Relaxed structures: Ir5CoAl4

The outermost plane of Co on both faces of a (110) film of Ir5CoAl4 was replaced by Ni, Cu or Rh. The film has 40 atoms in its cell. They relaxed, at the in-plane lattice that an earlier step gave it.

A (110) film of Ir5CoAl4, about 8 Å thick, spin-polarized, relaxed in PBEsol:
40
Lattice="14.9348 0 0 0 4.205 0 0 0 19.308" pbc="T T F"
Al 2.968 2.102 6.346
Al 5.99 2.102 6.329
Al 8.945 2.102 6.329
Al 11.966 2.102 6.346
Ir 4.496 0 6.557
Ir 7.467 0 6.555
Ir 10.438 0 6.557
Co 0 2.102 6.643
Ir 1.459 0 6.7
Ir 13.476 0 6.7
Al 3.053 0 8.595
Al 5.995 0 8.572
Al 8.94 0 8.572
Al 11.881 0 8.595
Ir 1.583 2.102 8.612
Ir 4.531 2.102 8.614
Ir 7.467 2.102 8.623
Ir 10.404 2.102 8.614
Ir 13.352 2.102 8.612
Co 0 0 8.753
Co 0 2.102 10.555
Ir 1.583 0 10.696
Ir 4.531 0 10.694
Ir 7.467 0 10.685
Ir 10.404 0 10.694
Ir 13.352 0 10.696
Al 3.053 2.102 10.713
Al 5.995 2.102 10.736
Al 8.94 2.102 10.736
Al 11.881 2.102 10.713
Ir 1.459 2.102 12.608
Ir 13.476 2.102 12.608
Co 0 0 12.665
Ir 4.496 2.102 12.751
Ir 7.467 2.102 12.753
Ir 10.438 2.102 12.751
Al 2.968 0 12.962
Al 5.99 0 12.979
Al 8.945 0 12.979
Al 11.966 0 12.962

A (110) film of Ir5CoAl4, about 8 Å thick, with Ni for the outermost Co, spin-polarized, relaxed in PBEsol:
40
Lattice="14.9348 0 0 0 4.205 0 0 0 19.6493" pbc="T T F"
Al 2.96 2.102 6.52
Al 5.988 2.102 6.5
Al 8.947 2.102 6.5
Al 11.975 2.102 6.52
Ir 4.495 0 6.736
Ir 7.467 0 6.728
Ir 10.439 0 6.736
Ni 0 2.102 6.74
Ir 1.451 0 6.888
Ir 13.484 0 6.888
Al 5.993 0 8.747
Al 8.942 0 8.747
Al 3.037 0 8.784
Al 11.898 0 8.784
Ir 1.563 2.102 8.751
Ir 4.525 2.102 8.785
Ir 7.467 2.102 8.793
Ir 10.41 2.102 8.785
Ir 13.371 2.102 8.751
Co 0 0 8.941
Co 0 2.102 10.708
Ir 1.563 0 10.898
Ir 4.525 0 10.865
Ir 7.467 0 10.857
Ir 10.41 0 10.865
Ir 13.371 0 10.898
Al 3.037 2.102 10.865
Al 5.993 2.102 10.902
Al 8.942 2.102 10.902
Al 11.898 2.102 10.865
Ir 1.451 2.102 12.761
Ir 13.484 2.102 12.761
Ni 0 0 12.91
Ir 4.495 2.102 12.914
Ir 7.467 2.102 12.921
Ir 10.439 2.102 12.914
Al 2.96 0 13.129
Al 5.988 0 13.15
Al 8.947 0 13.15
Al 11.975 0 13.129

A (110) film of Ir5CoAl4, about 8 Å thick, with Cu for the outermost Co, spin-polarized, relaxed in PBEsol:
40
Lattice="14.9348 0 0 0 4.205 0 0 0 19.6493" pbc="T T F"
Al 2.965 2.102 6.545
Al 5.988 2.102 6.51
Al 8.947 2.102 6.51
Al 11.97 2.102 6.545
Cu 0 2.102 6.579
Ir 4.491 0 6.747
Ir 7.467 0 6.736
Ir 10.444 0 6.747
Ir 1.478 0 6.872
Ir 13.457 0 6.872
Al 3.011 0 8.801
Al 5.987 0 8.752
Al 8.948 0 8.752
Al 11.924 0 8.801
Ir 1.52 2.102 8.76
Ir 4.514 2.102 8.786
Ir 7.467 2.102 8.796
Ir 10.421 2.102 8.786
Ir 13.414 2.102 8.76
Co 0 0 8.892
Co 0 2.102 10.757
Al 3.011 2.102 10.848
Al 11.924 2.102 10.848
Ir 1.52 0 10.89
Ir 4.514 0 10.863
Ir 7.467 0 10.853
Ir 10.421 0 10.863
Ir 13.414 0 10.89
Al 5.987 2.102 10.897
Al 8.948 2.102 10.897
Ir 1.478 2.102 12.777
Ir 13.457 2.102 12.777
Ir 4.491 2.102 12.903
Ir 7.467 2.102 12.913
Ir 10.444 2.102 12.903
Cu 0 0 13.071
Al 2.965 0 13.104
Al 5.988 0 13.139
Al 8.947 0 13.139
Al 11.97 0 13.104

A (110) film of Ir5CoAl4, about 8 Å thick, with Rh for the outermost Co, spin-polarized, relaxed in PBEsol:
40
Lattice="14.9348 0 0 0 4.205 0 0 0 19.6493" pbc="T T F"
Al 2.992 2.102 6.482
Al 5.994 2.102 6.49
Al 8.94 2.102 6.49
Al 11.943 2.102 6.482
Rh 0 2.102 6.638
Ir 4.505 0 6.736
Ir 7.467 0 6.722
Ir 10.43 0 6.736
Ir 1.544 0 6.893
Ir 13.39 0 6.893
Al 6.002 0 8.745
Al 8.933 0 8.745
Ir 1.575 2.102 8.725
Ir 13.36 2.102 8.725
Al 3.063 0 8.807
Al 11.872 0 8.807
Ir 4.54 2.102 8.78
Ir 7.467 2.102 8.79
Ir 10.395 2.102 8.78
Co 0 0 8.949
Co 0 2.102 10.7
Al 3.063 2.102 10.843
Al 11.872 2.102 10.843
Ir 1.575 0 10.924
Ir 4.54 0 10.87
Ir 7.467 0 10.859
Ir 10.395 0 10.87
Ir 13.36 0 10.924
Al 6.002 2.102 10.904
Al 8.933 2.102 10.904
Ir 1.544 2.102 12.756
Ir 13.39 2.102 12.756
Ir 4.505 2.102 12.913
Ir 7.467 2.102 12.927
Ir 10.43 2.102 12.913
Rh 0 0 13.011
Al 2.992 0 13.167
Al 5.994 0 13.16
Al 8.94 0 13.16
Al 11.943 0 13.167
